MgIr2Sn2 (P4/nmm)

This crystal was derived from MgIr2Sn2 (P-3m1) by relaxing it anew from a structure of space group P4/nmm.

We optimised the atoms and lattice with plane-wave r2SCAN in our DFT code, keeping the symmetry. For comparison we relaxed it with the hybrid HSE06 (our DFT code) and PBEsol (our DFT code).

Computing times, on virtual CPUs of a shared AMD EPYC server
Method | k-points | One run
r2SCAN (our DFT code) | 8×8×3 | 62 s on 1 CPU
r2SCAN (VASP) | 8×8×3 | not given
PBEsol (our DFT code) | 8×8×3 | 38 s on 1 CPU
r2SCAN+SOC (VASP) | 8×8×3 | not given
OFR2 (VASP) | 8×8×3 | not given
HSE06 (our DFT code) | 8×8×3 | 39 s on 8 CPUs
HSE12s (our DFT code) | 8×8×3 | 46 s on 8 CPUs
One run is the wall time to compute the 10-atom cell from scratch, at fixed geometry with those k-points, plus any analysis of its bands, orbitals and charges, which differs between methods.

A machine-learned potential finds that this structure, once disturbed, distorts and gains at least 230 meV per atom. HSE06 tends to make a metal's bands too wide and its moments too large, so a GGA is often nearer to measurement. The density of states is a broadened average over interpolated bands, and can be 20% or more from the value at the Fermi level itself.

The crystal is tetragonal (P4/nmm). Its primitive cell in fractional coordinates:
a, b, c = 4.246, 4.246, 11.336 Å; α, β, γ = 90°, 90°, 90°
Mg 0.5 0 0.2218
Mg 0 0.5 0.7782
Sn 0 0 0.5
Sn 0.5 0.5 0.5
Sn 0.5 0 0.8656
Sn 0 0.5 0.1344
Ir 0 0 0
Ir 0.5 0.5 0
Ir 0.5 0 0.6397
Ir 0 0.5 0.3603

Formation energy (eV/atom): r2SCAN gives −0.141, HSE06 gives −0.213, PBEsol gives −0.110
Volume per atom (Å³): r2SCAN gives 20.44, HSE06 gives 20.20, PBEsol gives 20.11
Density of states at E_F (states/eV per atom): r2SCAN gives 0.29, HSE06 gives 0.24, PBEsol gives 0.30
Highest phonon at Γ (cm⁻¹): HSE06 gives 246, PBEsol gives 246

It has no band gap in r2SCAN. It has none in HSE06 or HSE12s either. In VASP, r2SCAN gives a volume per atom of 20.95 Å³. With 10×10×4 k-points in place of 8×8×3, r2SCAN gives a density of states at E_F of 0.33 states/eV per atom. Local-orbital optB88-vdW in the program CP2K has no result, as its relaxation didn't settle in 14 steps.

At 0 K, r2SCAN finds it unstable against strain. In r2SCAN another structure, of space group Pmmn, lies 228 meV/atom lower.